Hexagonal Hf5Ga4 from first principles

This crystal was modelled from Zr5Al4 (P63/mcm) by replacing Zr by Hf, then replacing Al by Ga.

Method
Structure relaxed by r2SCAN in a DFT program. Relaxed separately: the hybrid HSE06 and PBEsol.

Computing times, on virtual CPUs of a shared AMD EPYC server
Method | k-points | One run
r2SCAN | 4×4×5 | 2.3 min on 1 CPU
PBEsol | 4×4×5 | 40 s on 1 CPU
HSE06 | 4×4×5 | 54 s on 12 CPUs
One run is the wall time to compute the 18-atom cell from scratch, at fixed geometry with those k-points, plus any analysis of its bands, orbitals and charges, which differs between methods.

r2SCAN: This metal's shear constants change too much with the k-mesh or smearing to give. HSE06 tends to make a metal's bands too wide and its moments too large, so a GGA is often nearer to measurement. The density of states is a broadened average over interpolated bands, and can be 20% or more from the value at the Fermi level itself.

Structure
The crystal is hexagonal (P63/mcm). Its primitive cell in extended XYZ format, in Å:
18
Lattice="8.2332 0 0 -4.1166 7.1302 0 0 0 5.7344" pbc="T T T"
Ga 0 0 0
Ga 0 0 2.867
Ga 5.084 0 1.434
Ga 3.149 0 4.301
Ga 2.542 4.403 4.301
Ga 1.574 2.727 1.434
Ga -2.542 4.403 1.434
Ga -1.574 2.727 4.301
Hf 0 4.753 0
Hf 4.117 2.377 0
Hf 4.117 2.377 2.867
Hf 0 4.753 2.867
Hf 2.265 0 1.434
Hf 5.969 0 4.301
Hf 1.132 1.961 4.301
Hf 2.984 5.169 1.434
Hf -1.132 1.961 1.434
Hf -2.984 5.169 4.301

Stability
At 0 K, PBEsol finds no imaginary vibration at the zone centre, though HSE06 finds it unstable against strain.

Properties
Property | r2SCAN | HSE06 | PBEsol
Formation energy (eV/atom) | −0.503 | −0.486 | −0.490
Volume per atom (Å³) | 18.70 | 18.96 | 18.27
Bulk modulus (GPa) | 124 | n/a | 125
Density of states within 0.4 eV of E_F (states/eV per atom) | 0.80 | 0.68 | 0.85
Highest phonon at Γ (cm⁻¹) | n/a | 237 | 237

It has no band gap in r2SCAN, and the states at the Fermi level are mainly Hf d. It has none in HSE06 either.